Crystal record: Ti3Ni5 (Amm2)

Ti3Ni5 was built from Ti (P63/mmc) by replacing 62.5% of the Ti by Ni in an ordered pattern.

PBEsol: plane-wave DFT (VASP), gave the structure
MACE-MPA-0: machine-learned potential, relaxed for itself
r2SCAN: meta-GGA DFT (VASP), at the PBEsol geometry

Computing times, on virtual CPUs of a shared Intel Xeon server
Method | k-points | One run
PBEsol (VASP) | 8×8×8 | 4 min on 1 CPU
r2SCAN (VASP) | 8×8×8 | 3.4 min on 6 CPUs
RPA@PBEsol (VASP) | n/a | 2.1 h on 16 CPUs
MACE-MPA-0 | n/a | under 1 s on 1 CPU
One run is the wall time to compute the 8-atom cell from scratch, at fixed geometry with those k-points, plus any analysis of its bands, orbitals and charges, which differs between methods. The RPA's time for a cell covers about twenty starts of its program, on the primitive cell and several k-meshes, which count as one run.

The properties listed below are for a state with no moment on Ni. The density of states is a broadened average over interpolated bands, and can be 20% or more from the value at the Fermi level itself.

The crystal is orthorhombic (Amm2). Its primitive cell in extended XYZ format, in Å:
8
Lattice="0 0 4.2072 5.1231 0.074 0 -2.4975 4.4737 0" pbc="T T T"
Ni -0.058 1.55 1.052
Ni -1.28 3.761 1.052
Ni 2.539 1.576 1.052
Ni 0.142 3.027 3.155
Ni 3.886 0.712 3.155
Ti 1.173 3.871 1.052
Ti 1.231 0.805 3.155
Ti 2.871 2.89 3.155

Property | Method and value
Formation energy (eV/atom) | PBEsol gives −0.381, MACE-MPA-0 gives −0.365
Volume per atom (Å³) | PBEsol gives 12.15, MACE-MPA-0 gives 12.62
Bulk modulus (GPa) | MACE-MPA-0 gives 155
Density of states within 0.4 eV of E_F (states/eV per atom) | PBEsol gives 0.91, r2SCAN gives 0.83

It has no band gap in PBEsol, and the states at the Fermi level are mainly Ni d and Ti d.

At 0 K, MACE-MPA-0 finds no imaginary vibration in a supercell of 64 atoms. Its PBEsol energy of mixing from Ti and Ni in the P63/mmc structure is −399 meV/atom. The RPA's numerical error is about 5 meV per atom in a crystal with a clear gap and 15 in one without (40 in a magnetic metal), or at times three times that, so it doesn't resolve smaller differences. Its formation energies count from magnetic elements whose own energies can be 0.1 to 0.2 eV per atom off. In RPA@PBEsol (VASP), at the PBEsol geometry and so with some strain energy, this crystal's formation energy from the elements is −0.310 eV/atom, and its energy of mixing from Ti and Ni in the P63/mmc structure is −342.3 meV/atom.